Crystal record: Fe4Ni2ZnGa (P-4m2)

This crystal was modelled from Fe2NiGa (F-43m) by making a 1 + 1 superlattice of Ga and Al (001) planes, then replacing Al by In, then replacing In by Zn.

PBEsol: plane-wave DFT (VASP), gave the structure
r2SCAN: meta-GGA DFT (GPAW), at the PBEsol geometry

Computing times, on virtual CPUs of a shared Intel Xeon server
Method | k-points | One run
PBEsol (VASP) | 9×9×6 | not given
r2SCAN (GPAW) | 9×9×6 | 4.3 min on 8 CPUs
MS-B86bl (VASP) | 9×9×6 | not given
PBEsol+DMFT (w2dynamics) | 12×12×8 | not given
One run is the wall time to compute the 8-atom cell from scratch, at fixed geometry with those k-points, plus any analysis of its bands, orbitals and charges, which differs between methods. DMFT's k-points and times are for primitive cells, which can have fewer atoms, and one run covers its bands and all the iterations of its loop.

The density of states is a broadened average over interpolated bands, and can be 20% or more from the value at the Fermi level itself. Bulk Fe4Ni2ZnGa was computed with parallel spins. At its relaxed geometry under PBEsol, the lower of two antiparallel starts ends about 65 meV per magnetic atom higher, and no other order was tried.

The crystal is tetragonal (P-4m2). Its primitive cell in POSCAR format:
Fe4Ni2ZnGa
1.0
3.9934 0 0
0 3.9934 0
0 0 5.6598
Fe Ni Zn Ga
4 2 1 1
Direct
0 0 0.9993
0.5 0.5 0.5007
0.5 0 0.25
0 0.5 0.75
0.5 0.5 0.9998
0 0 0.5002
0 0.5 0.25
0.5 0 0.75

Method | Formation energy (eV/atom) | Spin moment per atom (μB) | Volume per atom (Å³) | Density of states at E_F (states/eV per atom)
PBEsol | −0.108 | 1.17 | 11.28 | 0.56
r2SCAN | n/a | 1.33 | n/a | 0.65

It has no band gap in PBEsol, and the states at the Fermi level are mainly Fe d and Ni d. The machine-learned potential SevenNet-l3i5 has no result, as it relaxes the crystal to another structure. Dynamical mean-field theory (PBEsol+DMFT in w2dynamics; U = 6.6 eV and J = 0.82 eV on Fe d; U = 8.5 eV and J = 0.93 eV on Ni d) describes the paramagnet at 600 K. Such results depend on U and J. The paramagnet is a bad metal, in which d electrons of Fe scatter too strongly to form quasiparticles, so it has no mass enhancement. It has unscreened d moments of up to 2.3 μB.